Relaxed structures: Cu2ZnSnS4

Hydrostatic pressure was applied to Cu2ZnSnS4. The atoms and the lattice relaxed at each pressure.

Cu2ZnSnS4 (Pmn21), relaxed in GAM (VASP):
{"group": "Pmn2_1", "cell": {"a": 7.776, "b": 6.8, "c": 6.444}, "sites": [["Cu", "4b", 0.2494, 0.1688, 0.498], ["S", "2a", 0, 0.3314, 0.6251], ["S", "2a", 0, 0.6717, 0.1323], ["S", "4b", 0.2473, 0.8391, 0.6304], ["Sn", "2a", 0, 0.3361, 0.0037], ["Zn", "2a", 0, 0.6633, 0.5054]]}

Cu2ZnSnS4 (Pmn21), at 4 GPa, relaxed in HSE06 (VASP):
{"group": "Pmn2_1", "cell": {"a": 7.524, "b": 6.545, "c": 6.238}, "sites": [["Cu", "4b", 0.2497, 0.1706, 0.498], ["S", "2a", 0, 0.3296, 0.6199], ["S", "2a", 0, 0.6777, 0.1324], ["S", "4b", 0.2444, 0.8437, 0.6336], ["Sn", "2a", 0, 0.3349, 0.0037], ["Zn", "2a", 0, 0.6648, 0.5043]]}

Cu2ZnSnS4 (Pmn21), at 4 GPa, relaxed in PBEsol (VASP):
{"group": "Pmn2_1", "cell": {"a": 7.447, "b": 6.456, "c": 6.179}, "sites": [["Cu", "4b", 0.2495, 0.1693, 0.498], ["S", "2a", 0, 0.3271, 0.6122], ["S", "2a", 0, 0.6878, 0.1328], ["S", "4b", 0.2409, 0.8475, 0.6379], ["Sn", "2a", 0, 0.3367, 0.0032], ["Zn", "2a", 0, 0.6654, 0.5034]]}

Cu2ZnSnS4 (Pmn21), at 4 GPa, relaxed in r2SCAN (VASP):
{"group": "Pmn2_1", "cell": {"a": 7.487, "b": 6.5, "c": 6.221}, "sites": [["Cu", "4b", 0.2495, 0.169, 0.4978], ["S", "2a", 0, 0.3286, 0.6151], ["S", "2a", 0, 0.684, 0.1329], ["S", "4b", 0.2422, 0.8455, 0.6368], ["Sn", "2a", 0, 0.336, 0.0029], ["Zn", "2a", 0, 0.6658, 0.5032]]}

Cu2ZnSnS4 (Pmn21), at 8 GPa, relaxed in HSE06 (VASP):
{"group": "Pmn2_1", "cell": {"a": 7.418, "b": 6.443, "c": 6.165}, "sites": [["Cu", "4b", 0.2498, 0.1716, 0.497], ["S", "2a", 0, 0.3294, 0.6189], ["S", "2a", 0, 0.6796, 0.1334], ["S", "4b", 0.2433, 0.8455, 0.6346], ["Sn", "2a", 0, 0.3345, 0.0038], ["Zn", "2a", 0, 0.6652, 0.5041]]}

Cu2ZnSnS4 (Pmn21), at 8 GPa, relaxed in PBEsol (VASP):
{"group": "Pmn2_1", "cell": {"a": 7.348, "b": 6.364, "c": 6.115}, "sites": [["Cu", "4b", 0.2497, 0.1703, 0.4968], ["S", "2a", 0, 0.3269, 0.6121], ["S", "2a", 0, 0.6891, 0.1343], ["S", "4b", 0.2402, 0.8484, 0.6383], ["Sn", "2a", 0, 0.3368, 0.0032], ["Zn", "2a", 0, 0.6652, 0.5035]]}

Cu2ZnSnS4 (Pmn21), at 8 GPa, relaxed in r2SCAN (VASP):
{"group": "Pmn2_1", "cell": {"a": 7.386, "b": 6.406, "c": 6.151}, "sites": [["Cu", "4b", 0.2497, 0.1714, 0.4965], ["S", "2a", 0, 0.3293, 0.6145], ["S", "2a", 0, 0.6848, 0.1344], ["S", "4b", 0.2417, 0.8478, 0.6372], ["Sn", "2a", 0, 0.3356, 0.0029], ["Zn", "2a", 0, 0.6671, 0.5042]]}

Cu2ZnSnS4 (Pmn21), at 12 GPa, relaxed in HSE06 (VASP):
{"group": "Pmn2_1", "cell": {"a": 7.333, "b": 6.363, "c": 6.11}, "sites": [["Cu", "4b", 0.2499, 0.1726, 0.4961], ["S", "2a", 0, 0.3293, 0.6182], ["S", "2a", 0, 0.6808, 0.1344], ["S", "4b", 0.2425, 0.8471, 0.6353], ["Sn", "2a", 0, 0.3341, 0.0037], ["Zn", "2a", 0, 0.6658, 0.5041]]}

Cu2ZnSnS4 (Pmn21), at 12 GPa, relaxed in PBEsol (VASP):
{"group": "Pmn2_1", "cell": {"a": 7.264, "b": 6.285, "c": 6.064}, "sites": [["Cu", "4b", 0.2499, 0.1712, 0.4956], ["S", "2a", 0, 0.3266, 0.6123], ["S", "2a", 0, 0.6904, 0.1359], ["S", "4b", 0.2396, 0.8492, 0.6385], ["Sn", "2a", 0, 0.3373, 0.0033], ["Zn", "2a", 0, 0.6649, 0.5037]]}

Cu2ZnSnS4 (Pmn21), at 12 GPa, relaxed in r2SCAN (VASP):
{"group": "Pmn2_1", "cell": {"a": 7.297, "b": 6.329, "c": 6.097}, "sites": [["Cu", "4b", 0.2497, 0.1696, 0.4959], ["S", "2a", 0, 0.3277, 0.6142], ["S", "2a", 0, 0.6874, 0.1353], ["S", "4b", 0.2408, 0.8471, 0.6379], ["Sn", "2a", 0, 0.3369, 0.0028], ["Zn", "2a", 0, 0.6654, 0.5035]]}

Cu2ZnSnS4 (Pmn21), at 12 GPa, relaxed in GAM (VASP):
{"group": "Pmn2_1", "cell": {"a": 7.393, "b": 6.431, "c": 6.155}, "sites": [["Cu", "4b", 0.2494, 0.1684, 0.4981], ["S", "2a", 0, 0.3293, 0.6193], ["S", "2a", 0, 0.6801, 0.132], ["S", "4b", 0.2438, 0.8434, 0.6355], ["Sn", "2a", 0, 0.3355, 0.0029], ["Zn", "2a", 0, 0.6652, 0.5019]]}
